Y3Ag2Ga (P4/mmm)

Y3Ag2Ga was built from Y3Au2Ga (P4/mmm) by replacing Au by Ag.

Method
r2SCAN: meta-GGA DFT (our DFT code), gave the structure
HSE06: hybrid DFT (our DFT code), relaxed for itself
PBEsol: plane-wave DFT (our DFT code), relaxed for itself
PET-OMat-S: machine-learned potential, relaxed for itself

Computing times, on virtual CPUs of a shared AMD EPYC server
Method | k-points | One run
r2SCAN (our DFT code) | 10×10×3 | 32 s on 1 CPU
PBEsol (our DFT code) | 10×10×3 | 24 s on 1 CPU
r2SCAN+D3(BJ) (our DFT code) | 10×10×3 | 25 s on 1 CPU
mBEEF (VASP) | 10×10×3 | not given
HSE06 (our DFT code) | 8×8×3 | 33 s on 4 CPUs
HSE12s (our DFT code) | 8×8×3 | 38 s on 4 CPUs
PET-OMat-S | n/a | under 1 s on 1 CPU
One run is the wall time to compute the 6-atom cell from scratch, at fixed geometry with those k-points, plus any analysis of its bands, orbitals and charges, which differs between methods.

HSE06 tends to make a metal's bands too wide and its moments too large, so a GGA is often nearer to measurement. The density of states is a broadened average over interpolated bands, and can be 20% or more from the value at the Fermi level itself.

Structure
The crystal is tetragonal (P4/mmm). Its primitive cell in POSCAR format:
Y3Ag2Ga
1.0
3.5937 0 0
0 0 -3.5937
0 10.9019 0
Ga Y Ag
1 3 2
Direct
0.5 0.5 0.5
0 0 0
0 0 0.338
0 0 0.662
0.5 0.5 0.1705
0.5 0.5 0.8295

Stability
At 0 K, r2SCAN finds no imaginary vibration at the zone centre.

Properties
Property | Method and value
Formation energy (eV/atom) | r2SCAN gives −0.463, HSE06 gives −0.473, PBEsol gives −0.452, PET-OMat-S gives −0.439
Volume per atom (Å³) | r2SCAN gives 23.47, HSE06 gives 23.75, PBEsol gives 22.64, PET-OMat-S gives 23.76
Bulk modulus (GPa) | HSE06 gives 67, PBEsol gives 74, PET-OMat-S gives 64
Density of states at E_F (states/eV per atom) | r2SCAN gives 0.56, HSE06 gives 0.46, PBEsol gives 0.66
Shear modulus (GPa) | HSE06 gives 36, PBEsol gives 32, PET-OMat-S gives 29
Debye temperature from elasticity (K) | HSE06 gives 273, PBEsol gives 258, PET-OMat-S gives 246
Highest phonon at Γ (cm⁻¹) | r2SCAN gives 157, HSE06 gives 157, PBEsol gives 156, PET-OMat-S gives 148

It has no band gap in r2SCAN, and the states at the Fermi level are mainly Y d. It has none in HSE06 or HSE12s either.